Magnetic moments of Ca2EuAl3Si3 (P63/mmc)

The starting structure is that of CaAlSi (P63/mmc), with the Ca on one of its sites replaced by Eu.

Method
VASP relaxed the atoms and the lattice in PBE+U, with PBE PAW potentials (Al, Si, Ca_pv, Eu), a 520 eV cutoff, Gaussian smearing of 0.1 eV, U = 6 eV on Eu f and 7×7×1 k-points along the computed cell's own vectors. The spins are collinear and spin–orbit coupling is left out, so no moment has an orbital part. An atom's moment is the part within a sphere round it, so the atoms' moments needn't add up to the cell's. In a test, a search of spin orders like the one below ended with antiparallel spins for three in four known antiferromagnets, and with parallel ones for seven in eight ferromagnets.

Computing times, on virtual CPUs of a shared server
Method | k-points | Work | Runs | Total CPU time
PBE+U (VASP) | 7×7×1 | 1 cell of 18 atoms, relaxed | 4 | 4 h
A total includes any relaxation, mostly from another method's geometry, and further runs for band edges, spin states, other properties or references, whose cells and meshes can differ.

The PBE+U formation energy is against the pure elements, each relaxed by the same method, and has no fitted corrections. In a test on known compounds, such values lay typically 0.05 eV per atom from measured enthalpies, and over 0.18 in one case of ten. It doesn't show whether the crystal is stable against other compounds.

Structure
The crystal is hexagonal (P63/mmc). Its 18-atom cell in POSCAR format:
Ca2EuAl3Si3
1.0
4.2193 0 0
-2.1097 3.6541 0
0 0 26.6263
Al Si Ca Eu
6 6 4 2
Direct
0.6667 0.3333 0.9085
0.6667 0.3333 0.75
0.6667 0.3333 0.5915
0.3333 0.6667 0.4085
0.3333 0.6667 0.25
0.3333 0.6667 0.0915
0.6667 0.3333 0.0821
0.6667 0.3333 0.4179
0.6667 0.3333 0.25
0.3333 0.6667 0.75
0.3333 0.6667 0.5821
0.3333 0.6667 0.9179
0 0 0.831
0 0 0.331
0 0 0.669
0 0 0.169
0 0 0.5
0 0 0

Spin moments in μB, in the same order of atoms:
PBE+U: 0.00 0.00 0.00 0.00 0.00 0.00 −0.01 −0.01 0.00 0.00 −0.01 −0.01 0.00 0.00 0.00 0.00 6.72 6.72

Results
Net spin moment of the 18-atom cell: PBE+U gives 14.34 μB
Formation energy: PBE+U gives −0.412 eV/atom
Volume: PBE+U gives 22.81 Å³ per atom

In PBE+U the state given has parallel spins, and no gap or one of under 0.1 eV. Its spins started with sizes of 7 μB on Eu. The crystal was first relaxed from a start with parallel spins, and one other pattern of signs was then tried at that geometry. The first state is the one given. The other had antiparallel spins that cancel, and lay within 1 meV per atom of Eu of it, above or below. So small a difference leaves the true order open. The relaxation kept the symmetry of the atoms and their starting spins. Any distortions of under 0.02 Å were then averaged out.